Computed properties of Ir2Pt2Ni3Al7 (P4/mmm)

The starting structure is that of NiAl (Pm-3m), with 2/7 of the Ni replaced by Pt and 2/7 of the Ni replaced by Ir in one ordered arrangement.

Method
Structure relaxed by r2SCAN in our DFT code. Relaxed separately: the hybrid HSE06 (our DFT code), PBEsol (our DFT code) and the machine-learned potential MACE-MPA-0.

Computing times, on virtual CPUs of a shared AMD EPYC server
Method | k-points | One run
r2SCAN (our DFT code) | 11×11×2 | 84 s on 1 CPU
PBEsol (our DFT code) | 11×11×2 | 49 s on 1 CPU
MS-PBEl (VASP) | 11×11×2 | not given
r2SCAN+rVV10 (our DFT code) | 11×11×2 | 95 s on 2 CPUs
HSE06 (our DFT code) | 10×10×2 | 45 s on 8 CPUs
HISS (our DFT code) | 10×10×2 | 44 s on 8 CPUs
MACE-MPA-0 | n/a | under 1 s on 1 CPU
One run is the wall time to compute the 14-atom cell from scratch, at fixed geometry with those k-points, plus any analysis of its bands, orbitals and charges, which differs between methods.

The properties listed below are for a state with no moment on Ni. HSE06 tends to make a metal's bands too wide and its moments too large, so a GGA is often nearer to measurement. The density of states is a broadened average over interpolated bands, and can be 20% or more from the value at the Fermi level itself.

Structure
The crystal is tetragonal (P4/mmm). Its primitive cell in fractional coordinates:
a, b, c = 2.902, 2.902, 21.62 Å; α, β, γ = 90°, 90°, 90°
Al 0.5 0.5 0.6954
Al 0.5 0.5 0.8533
Al 0.5 0.5 0
Al 0.5 0.5 0.1467
Al 0.5 0.5 0.3046
Al 0.5 0.5 0.4349
Al 0.5 0.5 0.5651
Ni 0 0 0.6298
Ni 0 0 0.3702
Ni 0 0 0.5
Ir 0 0 0.9261
Ir 0 0 0.0739
Pt 0 0 0.7736
Pt 0 0 0.2264

Properties
Property | r2SCAN | HSE06 | PBEsol | MACE-MPA-0
Formation energy (eV/atom) | −0.863 | −0.950 | −0.817 | −0.817
Volume per atom (Å³) | 13.01 | 12.98 | 12.96 | 13.25
Bulk modulus (GPa) | 205 | n/a | 202 | 203
Density of states within 0.4 eV of E_F (states/eV per atom) | 0.32 | 0.25 | 0.33 | n/a
Shear modulus (GPa) | 81 | n/a | 80 | 67
Debye temperature from elasticity (K) | 397 | n/a | 393 | 363
Highest phonon at Γ (cm⁻¹) | n/a | n/a | 413 | 367

It has no band gap in r2SCAN. It has none in HSE06 or HISS either.

Stability
At 0 K, PBEsol finds no imaginary vibration at the zone centre.